Relaxed structures: NbZn2Ga

In NbZn2Ga, one Ga atom in 8 was replaced by Al or Ge. All runs used one cell of 32 atoms, in which the atoms and the lattice relaxed.

NbZn2Ga (P4/mmm), relaxed in HSE06:
{"group": "P4/mmm", "cell": {"a": 3.886, "c": 4.017}, "sites": [["Ga", "1c", 0.5, 0.5, 0], ["Nb", "1a", 0, 0, 0], ["Zn", "2e", 0, 0.5, 0.5]]}

Al substituting for Ga in NbZn2Ga (P4/mmm), 1 in 8, relaxed in r2SCAN:
{"group": "I4/mmm", "cell": {"a": 10.959, "c": 7.984}, "sites": [["Al", "2a", 0, 0, 0], ["Ga", "2b", 0, 0, 0.5], ["Ga", "4c", 0, 0.5, 0], ["Ga", "8h", 0.2496, 0.2496, 0.5], ["Nb", "8i", 0, 0.251, 0], ["Nb", "8j", 0, 0.2498, 0.5], ["Zn", "16k", 0.1253, 0.3747, 0.25], ["Zn", "16m", 0.1244, 0.1244, 0.2486]]}

Al substituting for Ga in NbZn2Ga (P4/mmm), 1 in 8, relaxed in PBEsol:
{"group": "I4/mmm", "cell": {"a": 10.897, "c": 7.937}, "sites": [["Al", "2a", 0, 0, 0], ["Ga", "2b", 0, 0, 0.5], ["Ga", "4c", 0, 0.5, 0], ["Ga", "8h", 0.2496, 0.2496, 0.5], ["Nb", "8i", 0, 0.251, 0], ["Nb", "8j", 0, 0.2499, 0.5], ["Zn", "16k", 0.1252, 0.3748, 0.25], ["Zn", "16m", 0.1245, 0.1245, 0.2488]]}

Al substituting for Ga in NbZn2Ga (P4/mmm), 1 in 8, relaxed in r2SCAN+SOC:
{"group": "I4/mmm", "cell": {"a": 10.958, "c": 7.984}, "sites": [["Al", "2a", 0, 0, 0], ["Ga", "2b", 0, 0, 0.5], ["Ga", "4c", 0, 0.5, 0], ["Ga", "8h", 0.2496, 0.2496, 0.5], ["Nb", "8i", 0, 0.251, 0], ["Nb", "8j", 0, 0.2498, 0.5], ["Zn", "16k", 0.1253, 0.3747, 0.25], ["Zn", "16m", 0.1244, 0.1244, 0.2486]]}

Al substituting for Ga in NbZn2Ga (P4/mmm), 1 in 8, relaxed in HSE06:
{"group": "I4/mmm", "cell": {"a": 10.995, "c": 8.032}, "sites": [["Al", "2a", 0, 0, 0], ["Ga", "2b", 0, 0, 0.5], ["Ga", "4c", 0, 0.5, 0], ["Ga", "8h", 0.2497, 0.2497, 0.5], ["Nb", "8i", 0, 0.2507, 0], ["Nb", "8j", 0, 0.2499, 0.5], ["Zn", "16k", 0.1252, 0.3748, 0.25], ["Zn", "16m", 0.1245, 0.1245, 0.2488]]}

Ge substituting for Ga in NbZn2Ga (P4/mmm), 1 in 8, relaxed in r2SCAN:
{"group": "I4/mmm", "cell": {"a": 10.954, "c": 7.99}, "sites": [["Ga", "2b", 0, 0, 0.5], ["Ga", "4c", 0, 0.5, 0], ["Ga", "8h", 0.2497, 0.2497, 0], ["Ge", "2a", 0, 0, 0], ["Nb", "8i", 0, 0.2471, 0], ["Nb", "8j", 0, 0.2505, 0.5], ["Zn", "16k", 0.1247, 0.3753, 0.25], ["Zn", "16m", 0.1262, 0.1262, 0.2533]]}

Ge substituting for Ga in NbZn2Ga (P4/mmm), 1 in 8, relaxed in PBEsol:
{"group": "I4/mmm", "cell": {"a": 10.891, "c": 7.943}, "sites": [["Ga", "2b", 0, 0, 0.5], ["Ga", "4c", 0, 0.5, 0], ["Ga", "8h", 0.2498, 0.2498, 0], ["Ge", "2a", 0, 0, 0], ["Nb", "8i", 0, 0.247, 0], ["Nb", "8j", 0, 0.2503, 0.5], ["Zn", "16k", 0.1247, 0.3753, 0.25], ["Zn", "16m", 0.1262, 0.1262, 0.2532]]}

Ge substituting for Ga in NbZn2Ga (P4/mmm), 1 in 8, relaxed in r2SCAN+SOC:
{"group": "I4/mmm", "cell": {"a": 10.953, "c": 7.99}, "sites": [["Ga", "2b", 0, 0, 0.5], ["Ga", "4c", 0, 0.5, 0], ["Ga", "8h", 0.2497, 0.2497, 0], ["Ge", "2a", 0, 0, 0], ["Nb", "8i", 0, 0.2472, 0], ["Nb", "8j", 0, 0.2505, 0.5], ["Zn", "16k", 0.1247, 0.3753, 0.25], ["Zn", "16m", 0.1262, 0.1262, 0.2533]]}

Ge substituting for Ga in NbZn2Ga (P4/mmm), 1 in 8, relaxed in HSE06:
{"group": "I4/mmm", "cell": {"a": 10.986, "c": 8.039}, "sites": [["Ga", "2b", 0, 0, 0.5], ["Ga", "4c", 0, 0.5, 0], ["Ga", "8h", 0.2497, 0.2497, 0], ["Ge", "2a", 0, 0, 0], ["Nb", "8i", 0, 0.2469, 0], ["Nb", "8j", 0, 0.2506, 0.5], ["Zn", "16k", 0.1248, 0.3752, 0.25], ["Zn", "16m", 0.126, 0.126, 0.2532]]}
